Relaxed structures: CdZn6S7

In CdZn6S7, every Zn atom was replaced by Be or Mg. Each began in the structure of CdZn6S7, and the atoms and the lattice relaxed within its symmetry.

CdZn6S7 (R3m), relaxed in r2SCAN+rVV10:
{"group": "R3m", "cell": {"a": 3.834, "c": 66.273}, "sites": [["Cd", "3a", 0, 0, 0.001], ["S", "3a", 0, 0, 0.039], ["S", "3a", 0, 0, 0.1785], ["S", "3a", 0, 0, 0.3177], ["S", "3a", 0, 0, 0.4653], ["S", "3a", 0, 0, 0.6048], ["S", "3a", 0, 0, 0.7522], ["S", "3a", 0, 0, 0.8916], ["Zn", "3a", 0, 0, 0.1434], ["Zn", "3a", 0, 0, 0.2828], ["Zn", "3a", 0, 0, 0.4303], ["Zn", "3a", 0, 0, 0.5697], ["Zn", "3a", 0, 0, 0.7171], ["Zn", "3a", 0, 0, 0.8566]]}

CdBe6S7 (R3m), relaxed in PBEsol:
{"group": "R3m", "cell": {"a": 3.495, "c": 61.239}, "sites": [["Be", "3a", 0, 0, 0.1442], ["Be", "3a", 0, 0, 0.2797], ["Be", "3a", 0, 0, 0.4323], ["Be", "3a", 0, 0, 0.5679], ["Be", "3a", 0, 0, 0.7204], ["Be", "3a", 0, 0, 0.856], ["Cd", "3a", 0, 0, 0.0023], ["S", "3a", 0, 0, 0.0427], ["S", "3a", 0, 0, 0.1782], ["S", "3a", 0, 0, 0.3135], ["S", "3a", 0, 0, 0.4663], ["S", "3a", 0, 0, 0.602], ["S", "3a", 0, 0, 0.7544], ["S", "3a", 0, 0, 0.8901]]}

CdBe6S7 (R3m), relaxed in r2SCAN+rVV10:
{"group": "R3m", "cell": {"a": 3.509, "c": 61.538}, "sites": [["Be", "3a", 0, 0, 0.1439], ["Be", "3a", 0, 0, 0.2796], ["Be", "3a", 0, 0, 0.4321], ["Be", "3a", 0, 0, 0.5677], ["Be", "3a", 0, 0, 0.7203], ["Be", "3a", 0, 0, 0.8558], ["Cd", "3a", 0, 0, 0.9978], ["S", "3a", 0, 0, 0.1099], ["S", "3a", 0, 0, 0.2456], ["S", "3a", 0, 0, 0.398], ["S", "3a", 0, 0, 0.5337], ["S", "3a", 0, 0, 0.6865], ["S", "3a", 0, 0, 0.8218], ["S", "3a", 0, 0, 0.9573]]}

CdMg6S7 (R3m), relaxed in PBEsol:
{"group": "R3m", "cell": {"a": 4.016, "c": 68.77}, "sites": [["Cd", "3a", 0, 0, 0.0004], ["Mg", "3a", 0, 0, 0.143], ["Mg", "3a", 0, 0, 0.2847], ["Mg", "3a", 0, 0, 0.429], ["Mg", "3a", 0, 0, 0.5708], ["Mg", "3a", 0, 0, 0.7151], ["Mg", "3a", 0, 0, 0.8569], ["S", "3a", 0, 0, 0.037], ["S", "3a", 0, 0, 0.1786], ["S", "3a", 0, 0, 0.3202], ["S", "3a", 0, 0, 0.4646], ["S", "3a", 0, 0, 0.6064], ["S", "3a", 0, 0, 0.7507], ["S", "3a", 0, 0, 0.8925]]}

CdMg6S7 (R3m), relaxed in r2SCAN+rVV10:
{"group": "R3m", "cell": {"a": 4.014, "c": 68.842}, "sites": [["Cd", "3a", 0, 0, 0.0005], ["Mg", "3a", 0, 0, 0.143], ["Mg", "3a", 0, 0, 0.2845], ["Mg", "3a", 0, 0, 0.4292], ["Mg", "3a", 0, 0, 0.5707], ["Mg", "3a", 0, 0, 0.7153], ["Mg", "3a", 0, 0, 0.8569], ["S", "3a", 0, 0, 0.0373], ["S", "3a", 0, 0, 0.1785], ["S", "3a", 0, 0, 0.3199], ["S", "3a", 0, 0, 0.4647], ["S", "3a", 0, 0, 0.6063], ["S", "3a", 0, 0, 0.7508], ["S", "3a", 0, 0, 0.8924]]}
